Relaxed structures: Al6PAs5

One point defect at a time was put into Al6PAs5: Al vacancy (site 1 of 3); Al vacancy (site 2 of 3); As-on-Al antisite (site 2 of 3). The perfect cell has 48 atoms. Its lattice was held, and the atoms relaxed.

Al6PAs5 (P-4m2), relaxed in PBEsol:
{"group": "P-4m2", "cell": {"a": 3.991, "c": 16.892}, "sites": [["Al", "2g", 0, 0.5, 0.0784], ["Al", "2g", 0, 0.5, 0.4156], ["Al", "2g", 0, 0.5, 0.7531], ["As", "1d", 0, 0, 0.5], ["As", "2e", 0, 0, 0.1626], ["As", "2f", 0.5, 0.5, 0.3313], ["P", "1b", 0.5, 0.5, 0]]}

A neutral Al vacancy (site 1 of 3) in Al6PAs5 (P-4m2), 48-atom cell, relaxed in PBEsol (doubtful: the cells may differ in a second way, such as a distortion that only some of them made, so their differences needn't come from the stated change):
{"group": "Imm2", "cell": {"a": 7.982, "b": 7.982, "c": 33.785}, "sites": [["Al", "2a", 0, 0, 0.1231], ["Al", "2a", 0, 0, 0.2923], ["Al", "2a", 0, 0, 0.4618], ["Al", "2a", 0, 0, 0.6221], ["Al", "2a", 0, 0, 0.7932], ["Al", "2a", 0, 0, 0.959], ["Al", "2b", 0, 0.5, 0.1228], ["Al", "2b", 0, 0.5, 0.2925], ["Al", "2b", 0, 0.5, 0.6226], ["Al", "2b", 0, 0.5, 0.7936], ["Al", "2b", 0, 0.5, 0.9605], ["Al", "8e", 0.2435, 0.2515, 0.3784], ["Al", "8e", 0.2492, 0.2499, 0.7078], ["Al", "8e", 0.2497, 0.2546, 0.5372], ["As", "4c", 0.2465, 0, 0.3355], ["As", "4c", 0.2487, 0.5, 0.3352], ["As", "4c", 0.2487, 0, 0.6652], ["As", "4c", 0.2492, 0.5, 0.6654], ["As", "4d", 0, 0.2486, 0.0806], ["As", "4d", 0, 0.2503, 0.7507], ["As", "4d", 0, 0.2505, 0.2499], ["As", "4d", 0, 0.2511, 0.5801], ["As", "4d", 0, 0.2518, 0.9179], ["As", "4d", 0, 0.262, 0.4233], ["P", "4c", 0.2468, 0, 0.9972], ["P", "4c", 0.2483, 0.5, 0.0001]]}

A neutral Al vacancy (site 2 of 3) in Al6PAs5 (P-4m2), 48-atom cell, relaxed in PBEsol (doubtful: the cell, or its vacuum, may be too small for this result):
{"group": "Imm2", "cell": {"a": 7.982, "b": 7.982, "c": 33.785}, "sites": [["Al", "2a", 0, 0, 0.121], ["Al", "2a", 0, 0, 0.2891], ["Al", "2a", 0, 0, 0.4617], ["Al", "2a", 0, 0, 0.6105], ["Al", "2a", 0, 0, 0.7931], ["Al", "2a", 0, 0, 0.9588], ["Al", "2b", 0, 0.5, 0.2912], ["Al", "2b", 0, 0.5, 0.4624], ["Al", "2b", 0, 0.5, 0.6226], ["Al", "2b", 0, 0.5, 0.7982], ["Al", "2b", 0, 0.5, 0.96], ["Al", "8e", 0.2351, 0.249, 0.0389], ["Al", "8e", 0.2367, 0.2573, 0.7088], ["Al", "8e", 0.2454, 0.2509, 0.3768], ["As", "4c", 0.1603, 0, 0.6722], ["As", "4c", 0.2391, 0, 0.3352], ["As", "4c", 0.2471, 0.5, 0.3343], ["As", "4c", 0.2497, 0, 0.1646], ["As", "4d", 0, 0.2515, 0.42], ["As", "4d", 0, 0.2516, 0.9172], ["As", "4d", 0, 0.255, 0.247], ["As", "4d", 0, 0.2602, 0.7546], ["As", "4d", 0, 0.2627, 0.5762], ["As", "4d", 0, 0.2722, 0.085], ["P", "4c", 0.2438, 0, 0.9992], ["P", "4c", 0.2476, 0.5, 0.9997]]}

A neutral Al vacancy (site 2 of 3) in Al6PAs5 (P-4m2), 48-atom cell, relaxed in r2SCAN (doubtful: the cell, or its vacuum, may be too small for this result):
{"group": "Imm2", "cell": {"a": 7.986, "b": 7.986, "c": 33.83}, "sites": [["Al", "2a", 0, 0, 0.1226], ["Al", "2a", 0, 0, 0.2897], ["Al", "2a", 0, 0, 0.4613], ["Al", "2a", 0, 0, 0.6115], ["Al", "2a", 0, 0, 0.7935], ["Al", "2a", 0, 0, 0.9588], ["Al", "2b", 0, 0.5, 0.2914], ["Al", "2b", 0, 0.5, 0.4614], ["Al", "2b", 0, 0.5, 0.6227], ["Al", "2b", 0, 0.5, 0.7976], ["Al", "2b", 0, 0.5, 0.9599], ["Al", "8e", 0.2369, 0.257, 0.7091], ["Al", "8e", 0.2385, 0.2483, 0.0386], ["Al", "8e", 0.2461, 0.2505, 0.3767], ["As", "4c", 0.1613, 0, 0.6725], ["As", "4c", 0.2408, 0, 0.3351], ["As", "4c", 0.247, 0.5, 0.3343], ["As", "4c", 0.2485, 0.5, 0.6651], ["As", "4d", 0, 0.2506, 0.4195], ["As", "4d", 0, 0.2513, 0.9172], ["As", "4d", 0, 0.2546, 0.2474], ["As", "4d", 0, 0.2592, 0.7547], ["As", "4d", 0, 0.2611, 0.5769], ["As", "4d", 0, 0.2618, 0.0835], ["P", "4c", 0.2456, 0, 0.9987], ["P", "4c", 0.2478, 0.5, 0.9996]]}

A neutral As-on-Al antisite (site 2 of 3) in Al6PAs5 (P-4m2), 48-atom cell, relaxed in PBEsol:
48
Lattice="0 7.9824 0 -7.9824 0 0 3.9912 3.9912 16.8924" pbc="T T T"
Al -3.978 2.012 1.295
Al -0.013 2.012 1.295
Al -3.978 5.971 1.295
Al -0.013 5.971 1.295
As -3.983 3.991 2.736
As -0.008 3.991 2.736
As -3.89 7.982 2.672
As -0.101 7.982 2.672
Al -5.987 3.991 4.137
Al -1.996 3.991 4.169
As -5.987 7.982 4.173
Al -1.996 7.982 4.2
As -1.996 2.003 5.604
As -1.996 5.979 5.604
As -5.987 2.105 5.672
As -5.987 5.877 5.672
Al -3.975 2.012 7.05
Al -0.016 2.012 7.05
Al -3.975 5.97 7.05
Al -0.016 5.97 7.05
As -3.991 7.982 8.448
As 0 7.982 8.448
As -3.975 3.991 8.489
As -0.016 3.991 8.489
Al -1.996 3.991 9.919
Al 1.996 3.991 9.884
Al -1.996 7.982 9.874
Al 1.996 7.982 9.875
As -1.996 5.998 11.308
As 1.996 5.989 11.301
As -1.996 9.967 11.308
As 1.996 9.976 11.301
Al -3.991 5.988 12.722
Al 0 5.988 12.722
Al -3.991 9.977 12.722
Al 0 9.977 12.722
As -3.99 3.991 14.141
As -0.001 3.991 14.141
As -3.983 7.982 14.135
As -0.009 7.982 14.135
Al 1.996 7.982 15.526
Al -1.996 3.991 15.562
Al 1.996 3.991 15.557
Al -1.996 7.982 15.563
P -1.996 5.987 16.888
P 1.996 6.002 16.853
P -1.996 9.978 16.888
P 1.996 9.963 16.853

A neutral As-on-Al antisite (site 2 of 3) in Al6PAs5 (P-4m2), 48-atom cell, relaxed in r2SCAN:
48
Lattice="0 7.9861 0 -7.9861 0 0 3.993 3.993 16.9148" pbc="T T T"
Al -3.98 2.014 1.299
Al -0.013 2.014 1.299
Al -3.98 5.972 1.299
Al -0.013 5.972 1.299
As -3.987 3.993 2.745
As -0.006 3.993 2.745
As -3.886 7.986 2.67
As -0.107 7.986 2.67
Al -5.99 3.993 4.153
Al -1.997 3.993 4.178
As -5.99 7.986 4.181
Al -1.997 7.986 4.202
As -1.997 2.002 5.612
As -1.997 5.984 5.612
As -5.99 2.111 5.691
As -5.99 5.876 5.691
Al -3.975 2.012 7.062
Al -0.018 2.012 7.062
Al -3.975 5.974 7.062
Al -0.018 5.974 7.062
As -3.976 3.993 8.501
As -0.018 3.993 8.501
As -3.992 7.986 8.462
As -0.001 7.986 8.462
Al -1.997 3.993 9.93
Al 1.997 3.993 9.896
Al -1.997 7.986 9.89
Al 1.997 7.986 9.888
As -1.997 5.999 11.322
As 1.997 5.992 11.314
As -1.997 9.973 11.322
As 1.997 9.981 11.314
Al -3.993 5.99 12.736
Al 0 5.99 12.736
Al -3.993 9.982 12.736
Al 0 9.982 12.736
As -3.985 7.986 14.149
As -0.008 7.986 14.149
As -3.992 3.993 14.156
As -0.001 3.993 14.156
Al 1.997 7.986 15.542
Al -1.997 3.993 15.579
Al 1.997 3.993 15.573
Al -1.997 7.986 15.576
P -1.997 5.991 16.908
P 1.997 6.007 16.874
P -1.997 9.981 16.908
P 1.997 9.966 16.874
